Relaxed structures: CuCr2O4

One point defect at a time was put into CuCr2O4: O vacancy; Cu vacancy; O interstitial. The perfect cell has 28 atoms. Its lattice was held, and the atoms relaxed.

A neutral O vacancy in CuCr2O4 (Fd-3m), 28-atom cell, spin-polarized, relaxed in r2SCAN:
27
Lattice="-5.8665 0 0 0 -5.8665 0 0 0 8.2965" pbc="T T T"
Cu -2.933 -2.913 0.023
O -4.576 -0.017 0.945
O -1.29 -0.017 0.945
Cr 0 -1.496 1.003
Cr 0 -4.417 1.062
O -4.545 -2.954 1.17
O -1.321 -2.954 1.17
Cu -2.933 -0.274 1.837
O 0 -4.227 3.032
O 0 -1.596 2.998
Cr -4.43 -2.887 3.129
Cr -1.437 -2.887 3.129
O -2.933 -1.638 3.206
Cu 0 -5.826 4.169
O -4.238 -2.915 5.064
O -1.629 -2.915 5.064
Cr -2.933 -1.423 5.176
O -4.235 -5.82 5.287
O -1.631 -5.82 5.287
Cr -2.933 -4.347 5.278
Cu 0 -2.937 6.236
O -2.933 -1.312 7.136
O -2.933 -4.548 7.185
O 0 -1.323 7.348
Cr -4.406 -0.003 7.255
Cr -1.461 -0.003 7.255
O 0 -4.554 7.389

A neutral O vacancy in CuCr2O4 (Fd-3m), 28-atom cell, spin-polarized, relaxed in PBEsol:
27
Lattice="-5.8285 0 0 0 -5.8285 0 0 0 8.2428" pbc="T T T"
Cu -2.914 -2.903 0.015
O -4.541 -5.806 0.931
O -1.288 -5.806 0.931
Cr 0 -4.348 1.03
Cr 0 -1.457 1.018
O -4.52 -2.905 1.155
O -1.309 -2.905 1.155
Cu -2.914 -0.215 1.897
O 0 -4.197 2.985
O 0 -1.583 2.985
Cr -4.393 -2.878 3.106
Cr -1.435 -2.878 3.106
O -2.914 -1.636 3.208
Cu 0 -5.789 4.137
O -4.209 -2.939 5.022
O -1.619 -2.939 5.022
Cr -2.914 -4.355 5.21
Cr -2.914 -1.451 5.168
O -4.21 -5.82 5.26
O -1.619 -5.82 5.26
Cu 0 -2.92 6.178
O -2.914 -4.525 7.124
O -2.914 -1.303 7.109
Cr -4.379 -0.002 7.211
Cr -1.449 -0.002 7.211
O 0 -4.521 7.325
O 0 -1.309 7.316

A neutral Cu vacancy in CuCr2O4 (Fd-3m), 28-atom cell, spin-polarized, relaxed in r2SCAN:
{"group": "P-4m2", "cell": {"a": 5.866, "c": 8.296}, "sites": [["Cr", "4j", 0, 0.2497, 0.3726], ["Cr", "4k", 0.2452, 0.5, 0.1248], ["Cu", "1c", 0.5, 0.5, 0.5], ["Cu", "2g", 0, 0.5, 0.753], ["O", "4j", 0, 0.2237, 0.6125], ["O", "4j", 0, 0.2867, 0.1446], ["O", "4k", 0.2245, 0.5, 0.3643], ["O", "4k", 0.2768, 0.5, 0.8889]]}

A neutral Cu vacancy in CuCr2O4 (Fd-3m), 28-atom cell, spin-polarized, relaxed in PBEsol:
{"group": "P-4m2", "cell": {"a": 5.829, "c": 8.243}, "sites": [["Cr", "4j", 0, 0.2495, 0.3728], ["Cr", "4k", 0.2463, 0.5, 0.1246], ["Cu", "1c", 0.5, 0.5, 0.5], ["Cu", "2g", 0, 0.5, 0.7511], ["O", "4j", 0, 0.2226, 0.6121], ["O", "4j", 0, 0.2869, 0.1449], ["O", "4k", 0.2236, 0.5, 0.3636], ["O", "4k", 0.2768, 0.5, 0.8892]]}

A neutral O interstitial in CuCr2O4 (Fd-3m), 28-atom cell, spin-polarized, relaxed in r2SCAN:
29
Lattice="-5.8665 0 0 0 -5.8665 0 0 0 8.2965" pbc="T T T"
Cu -2.725 -2.433 0.253
O -4.533 -5.834 0.897
O -1.224 -5.863 1.053
Cr -5.812 -4.366 1.076
O -4.484 -2.864 1.143
Cr -5.801 -1.43 1.089
O -1.225 -2.885 1.291
Cu -2.89 -5.851 2.011
O -5.783 -4.207 3.039
Cr -4.326 -2.875 3.073
O -5.783 -1.573 3.054
O -2.865 -4.207 3.164
Cr -1.383 -2.902 3.203
O -2.849 -1.578 3.231
Cu -0.071 -5.865 4.174
O -4.29 -2.857 4.99
Cr -3.016 -4.383 5.096
O -1.653 -2.938 5.143
Cr -2.954 -1.433 5.199
O -4.319 -0.019 5.222
O -1.686 -5.788 5.397
Cu -5.849 -3.046 6.191
O -3.582 -4.247 6.926
O -3.055 -1.209 7.159
Cr -4.574 -0.014 7.179
O -0.104 -4.568 7.406
O -0.072 -1.373 7.409
Cr -1.5 -0.001 7.383
O -2.521 -4.323 7.85

A neutral O interstitial in CuCr2O4 (Fd-3m), 28-atom cell, spin-polarized, relaxed in PBEsol:
29
Lattice="-5.8285 0 0 0 -5.8285 0 0 0 8.2428" pbc="T T T"
Cu -2.746 -2.407 0.274
O -4.489 -5.8 0.884
O -1.192 -0.003 1.032
Cr -5.758 -4.346 1.063
O -4.458 -2.864 1.148
Cr -5.75 -1.429 1.079
O -1.192 -2.866 1.265
Cu -2.883 -0.014 2.011
O -5.759 -4.179 3.014
O -5.771 -1.567 3.028
O -2.867 -4.181 3.142
Cr -4.318 -2.86 3.071
Cr -1.391 -2.883 3.167
O -2.854 -1.571 3.223
Cu -0.114 -5.788 4.148
O -4.266 -2.849 4.974
Cr -3.005 -4.358 5.053
O -1.668 -2.907 5.096
Cr -2.943 -1.422 5.166
O -4.289 -0.012 5.198
O -1.682 -5.749 5.365
Cu -0.017 -2.977 6.154
O -3.539 -4.226 6.884
O -3.002 -1.171 7.11
Cr -4.531 -0.021 7.133
Cr -1.454 -0.005 7.331
O -0.064 -4.534 7.356
O -0.044 -1.377 7.356
O -2.467 -4.323 7.795
